Relaxed structures: ScNbO4

Biaxial strain was applied to ScNbO4 in the (001) plane. Positive strain is tensile. Indices refer to the conventional cell of the ordered crystal (C2/m). The atoms and the rest of the lattice relaxed, so that the only stress is the imposed one.

ScNbO4 (C2/m), +0.8% biaxial strain in the (001) plane, relaxed in HSE06:
{"group": "C2/m", "cell": {"a": 12.953, "b": 3.921, "c": 6.804, "beta": 107.19}, "sites": [["Nb", "4i", 0.101, 0, 0.7173], ["O", "4i", 0.051, 0, 0.3642], ["O", "4i", 0.1303, 0.5, 0.698], ["O", "4i", 0.136, 0, 0.9923], ["O", "4i", 0.2489, 0, 0.6442], ["Sc", "4i", 0.1993, 0, 0.3026]]}

ScNbO4 (C2/m), +0.8% biaxial strain in the (001) plane, relaxed in PBEsol:
{"group": "C2/m", "cell": {"a": 12.936, "b": 3.924, "c": 6.791, "beta": 107.2}, "sites": [["Nb", "4i", 0.1015, 0, 0.7158], ["O", "4i", 0.0517, 0, 0.3647], ["O", "4i", 0.1301, 0.5, 0.697], ["O", "4i", 0.1368, 0, 0.9939], ["O", "4i", 0.2497, 0, 0.644], ["Sc", "4i", 0.1995, 0, 0.3029]]}

ScNbO4 (C2/m), +0.8% biaxial strain in the (001) plane, relaxed in r2SCAN:
{"group": "C2/m", "cell": {"a": 12.974, "b": 3.932, "c": 6.826, "beta": 107.23}, "sites": [["Nb", "4i", 0.1013, 0, 0.7176], ["O", "4i", 0.0513, 0, 0.3643], ["O", "4i", 0.1301, 0.5, 0.6976], ["O", "4i", 0.1366, 0, 0.994], ["O", "4i", 0.2495, 0, 0.6443], ["Sc", "4i", 0.1992, 0, 0.3031]]}

ScNbO4 (C2/m), +0.8% biaxial strain in the (001) plane, relaxed in r2SCAN+D3(BJ)-ATM:
{"group": "C2/m", "cell": {"a": 12.949, "b": 3.926, "c": 6.813, "beta": 107.19}, "sites": [["Nb", "4i", 0.1012, 0, 0.7177], ["O", "4i", 0.0515, 0, 0.3646], ["O", "4i", 0.1299, 0.5, 0.6976], ["O", "4i", 0.1363, 0, 0.9944], ["O", "4i", 0.2497, 0, 0.6446], ["Sc", "4i", 0.1991, 0, 0.303]]}

ScNbO4 (C2/m), +1.6% biaxial strain in the (001) plane, relaxed in HSE06:
{"group": "C2/m", "cell": {"a": 13.055, "b": 3.952, "c": 6.778, "beta": 107.33}, "sites": [["Nb", "4i", 0.1008, 0, 0.7156], ["O", "4i", 0.0505, 0, 0.3629], ["O", "4i", 0.1303, 0.5, 0.6969], ["O", "4i", 0.1368, 0, 0.9918], ["O", "4i", 0.2484, 0, 0.6438], ["Sc", "4i", 0.2004, 0, 0.3033]]}

ScNbO4 (C2/m), +1.6% biaxial strain in the (001) plane, relaxed in PBEsol:
{"group": "C2/m", "cell": {"a": 13.039, "b": 3.955, "c": 6.764, "beta": 107.31}, "sites": [["Nb", "4i", 0.1012, 0, 0.714], ["O", "4i", 0.0512, 0, 0.3633], ["O", "4i", 0.13, 0.5, 0.696], ["O", "4i", 0.1375, 0, 0.9935], ["O", "4i", 0.2492, 0, 0.6439], ["Sc", "4i", 0.2006, 0, 0.3036]]}

ScNbO4 (C2/m), +1.6% biaxial strain in the (001) plane, relaxed in r2SCAN:
{"group": "C2/m", "cell": {"a": 13.077, "b": 3.963, "c": 6.799, "beta": 107.36}, "sites": [["Nb", "4i", 0.101, 0, 0.7159], ["O", "4i", 0.0508, 0, 0.3629], ["O", "4i", 0.13, 0.5, 0.6966], ["O", "4i", 0.1374, 0, 0.9935], ["O", "4i", 0.249, 0, 0.6441], ["Sc", "4i", 0.2003, 0, 0.3037]]}

ScNbO4 (C2/m), +1.6% biaxial strain in the (001) plane, relaxed in r2SCAN+D3(BJ)-ATM:
{"group": "C2/m", "cell": {"a": 13.052, "b": 3.958, "c": 6.787, "beta": 107.32}, "sites": [["Nb", "4i", 0.101, 0, 0.7159], ["O", "4i", 0.051, 0, 0.3631], ["O", "4i", 0.1299, 0.5, 0.6965], ["O", "4i", 0.1371, 0, 0.9938], ["O", "4i", 0.2492, 0, 0.6444], ["Sc", "4i", 0.2002, 0, 0.3037]]}

ScNbO4 (C2/m), +2.4% biaxial strain in the (001) plane, relaxed in HSE06:
{"group": "C2/m", "cell": {"a": 13.158, "b": 3.983, "c": 6.752, "beta": 107.44}, "sites": [["Nb", "4i", 0.1004, 0, 0.7139], ["O", "4i", 0.0499, 0, 0.3618], ["O", "4i", 0.1303, 0.5, 0.6961], ["O", "4i", 0.1374, 0, 0.9914], ["O", "4i", 0.2477, 0, 0.6435], ["Sc", "4i", 0.2018, 0, 0.3038]]}

ScNbO4 (C2/m), +2.4% biaxial strain in the (001) plane, relaxed in PBEsol:
{"group": "C2/m", "cell": {"a": 13.142, "b": 3.986, "c": 6.739, "beta": 107.43}, "sites": [["Nb", "4i", 0.1009, 0, 0.7123], ["O", "4i", 0.0507, 0, 0.3619], ["O", "4i", 0.13, 0.5, 0.695], ["O", "4i", 0.1381, 0, 0.9931], ["O", "4i", 0.2485, 0, 0.6437], ["Sc", "4i", 0.202, 0, 0.3042]]}

ScNbO4 (C2/m), +2.4% biaxial strain in the (001) plane, relaxed in r2SCAN:
{"group": "C2/m", "cell": {"a": 13.18, "b": 3.995, "c": 6.774, "beta": 107.47}, "sites": [["Nb", "4i", 0.1007, 0, 0.7141], ["O", "4i", 0.0503, 0, 0.3617], ["O", "4i", 0.13, 0.5, 0.6957], ["O", "4i", 0.138, 0, 0.9931], ["O", "4i", 0.2484, 0, 0.6438], ["Sc", "4i", 0.2015, 0, 0.3043]]}

ScNbO4 (C2/m), +2.4% biaxial strain in the (001) plane, relaxed in r2SCAN+D3(BJ)-ATM:
{"group": "C2/m", "cell": {"a": 13.155, "b": 3.989, "c": 6.761, "beta": 107.43}, "sites": [["Nb", "4i", 0.1007, 0, 0.7142], ["O", "4i", 0.0506, 0, 0.3619], ["O", "4i", 0.1299, 0.5, 0.6957], ["O", "4i", 0.1377, 0, 0.9934], ["O", "4i", 0.2485, 0, 0.6442], ["Sc", "4i", 0.2014, 0, 0.3043]]}

ScNbO4 (C2/m), +2.4% biaxial strain in the (001) plane, other dimensions held, relaxed in HSE06:
{"group": "C2/m", "cell": {"a": 13.158, "b": 3.983, "c": 6.847, "beta": 107.46}, "sites": [["Nb", "4i", 0.1009, 0, 0.7162], ["O", "4i", 0.0493, 0, 0.3617], ["O", "4i", 0.1312, 0.5, 0.6976], ["O", "4i", 0.1379, 0, 0.9905], ["O", "4i", 0.2476, 0, 0.6422], ["Sc", "4i", 0.2011, 0, 0.3035]]}

ScNbO4 (C2/m), +2.4% biaxial strain in the (001) plane, other dimensions held, relaxed in PBEsol:
{"group": "C2/m", "cell": {"a": 13.141, "b": 3.986, "c": 6.834, "beta": 107.48}, "sites": [["Nb", "4i", 0.1014, 0, 0.7144], ["O", "4i", 0.0501, 0, 0.3624], ["O", "4i", 0.1309, 0.5, 0.6965], ["O", "4i", 0.1388, 0, 0.992], ["O", "4i", 0.2484, 0, 0.6422], ["Sc", "4i", 0.2011, 0, 0.3036]]}

ScNbO4 (C2/m), +2.4% biaxial strain in the (001) plane, other dimensions held, relaxed in r2SCAN:
{"group": "C2/m", "cell": {"a": 13.18, "b": 3.995, "c": 6.869, "beta": 107.5}, "sites": [["Nb", "4i", 0.1012, 0, 0.7165], ["O", "4i", 0.0497, 0, 0.3618], ["O", "4i", 0.1309, 0.5, 0.6972], ["O", "4i", 0.1386, 0, 0.9922], ["O", "4i", 0.2483, 0, 0.6425], ["Sc", "4i", 0.2007, 0, 0.3038]]}

ScNbO4 (C2/m), +2.4% biaxial strain in the (001) plane, other dimensions held, relaxed in r2SCAN+D3(BJ)-ATM:
{"group": "C2/m", "cell": {"a": 13.155, "b": 3.989, "c": 6.856, "beta": 107.46}, "sites": [["Nb", "4i", 0.1012, 0, 0.7164], ["O", "4i", 0.05, 0, 0.3621], ["O", "4i", 0.1307, 0.5, 0.6971], ["O", "4i", 0.1383, 0, 0.9925], ["O", "4i", 0.2485, 0, 0.6428], ["Sc", "4i", 0.2006, 0, 0.3038]]}
